Relaxed structures: Si3C

Films of Si3C with (11-20) faces were cut to different thicknesses. Each has the bulk's composition, and bare surfaces. The in-plane lattice was held at the bulk's, and all atoms relaxed.

The (11-20) surface of Si3C (R3m), 13.2 Å film, relaxed in PBEsol:
32
Lattice="6.3109 -0.001 0 -1.7166 5.4379 0 0 0 24.5195" pbc="T T F"
Si 1.186 1.307 5.683
Si 1.751 3.377 6.613
C 3.35 4.203 6.835
Si 5.595 0.518 7.082
Si 2.495 1.031 7.694
Si 0.142 4.265 8.014
C 4.306 1.441 8.214
Si 4.246 3.394 8.238
Si 1.008 1.213 9.527
Si 1.539 3.476 9.648
Si 5.033 0.604 9.837
C 3.355 4.05 9.873
Si 2.341 0.698 11.308
C 4.165 1.303 11.439
Si 0.141 3.892 11.446
Si 4.13 3.284 11.468
Si 4.989 0.565 13.051
Si 0.999 1.173 13.074
C 3.306 4.022 13.08
Si 1.483 3.417 13.211
C 4.213 1.331 14.647
Si 4.174 3.323 14.683
Si 2.397 0.757 14.872
Si 0.15 3.932 14.992
Si 5.105 0.675 16.282
C 3.447 4.16 16.306
Si 1 1.546 16.505
Si 1.637 3.75 16.826
Si 4.736 3.236 17.438
C 4.209 1.484 17.684
Si 2.609 0.658 17.907
Si 0.328 4.026 18.836

The (11-20) surface of Si3C (R3m), 16.5 Å film, relaxed in PBEsol:
40
Lattice="6.3109 -0.001 0 -1.7166 5.4379 0 0 0 27.8108" pbc="T T F"
Si 1.247 1.274 5.624
Si 1.788 3.364 6.527
C 3.37 4.214 6.824
Si 5.617 0.532 7.051
Si 2.521 1.049 7.677
Si 0.183 4.271 7.915
C 4.335 1.463 8.204
Si 4.285 3.417 8.223
Si 1.025 1.286 9.473
Si 1.558 3.537 9.593
Si 5.063 0.63 9.834
C 3.382 4.075 9.866
Si 2.354 0.747 11.233
Si 0.142 3.96 11.372
C 4.178 1.319 11.454
Si 4.155 3.302 11.468
Si 0.983 1.167 12.999
Si 4.984 0.561 13.078
Si 1.494 3.389 13.078
C 3.316 4.013 13.103
Si 2.352 0.67 14.732
C 4.175 1.294 14.708
Si 4.125 3.28 14.733
Si 0.124 3.886 14.812
Si 5.013 0.583 16.342
Si 1 1.241 16.439
C 3.319 4.038 16.356
Si 1.495 3.466 16.578
C 4.24 1.356 17.945
Si 4.204 3.349 17.977
Si 2.416 0.818 18.217
Si 0.166 4.005 18.338
Si 5.144 0.698 19.588
C 3.476 4.182 19.607
Si 1.041 1.552 19.896
Si 1.663 3.768 20.134
Si 4.758 3.251 20.759
C 4.228 1.495 20.987
Si 2.646 0.645 21.284
Si 0.389 3.992 22.187
